MgLaAg2Ga2 (P-3m1)

This crystal was built from MgLaAu2Zn2 (P-3m1) by replacing Au by Ag, then replacing Zn by Ga.

Method
We optimised the atoms and lattice with plane-wave r2SCAN in our DFT code, keeping the symmetry. For comparison we relaxed it with the hybrid HSE06 (our DFT code) and PBEsol (our DFT code).

Computing times, on virtual CPUs of a shared AMD EPYC server
Method | k-points | One run
r2SCAN (our DFT code) | 10×10×6 | 52 s on 1 CPU
PBEsol (our DFT code) | 10×10×6 | 39 s on 1 CPU
r2SCAN+D3(BJ) (our DFT code) | 10×10×6 | 37 s on 1 CPU
HSE06 (our DFT code) | 8×8×5 | 50 s on 6 CPUs
One run is the wall time to compute the 6-atom cell from scratch, at fixed geometry with those k-points, plus any analysis of its bands, orbitals and charges, which differs between methods.

HSE06 tends to make a metal's bands too wide and its moments too large, so a GGA is often nearer to measurement. The density of states is a broadened average over interpolated bands, and can be 20% or more from the value at the Fermi level itself.

Structure
The crystal is trigonal (P-3m1). Its primitive cell in POSCAR format:
MgLaAg2Ga2
1.0
4.4808 0 0
-2.2404 3.8805 0
0 0 7.2823
Mg Ga La Ag
1 2 1 2
Direct
0 0 0.5
0.3333 0.6667 0.7289
0.6667 0.3333 0.2711
0 0 0
0.3333 0.6667 0.3296
0.6667 0.3333 0.6704

Stability
At 0 K, r2SCAN finds no imaginary vibration at the zone centre.

Properties
Property | Method and value
Formation energy (eV/atom) | r2SCAN gives −0.403, HSE06 gives −0.414, PBEsol gives −0.402
Volume per atom (Å³) | r2SCAN gives 21.10, HSE06 gives 21.37, PBEsol gives 20.47
Bulk modulus (GPa) | HSE06 gives 69, PBEsol gives 76
Density of states at E_F (states/eV per atom) | r2SCAN gives 0.54, HSE06 gives 0.47, PBEsol gives 0.61
Shear modulus (GPa) | HSE06 gives 33, PBEsol gives 34
Debye temperature from elasticity (K) | HSE06 gives 266, PBEsol gives 269

It has no band gap in r2SCAN, and the states at the Fermi level are mainly Ga p and La d. It has none in HSE06 either. Local-orbital optB88-vdW in the program CP2K has no result, as it failed a test of convergence.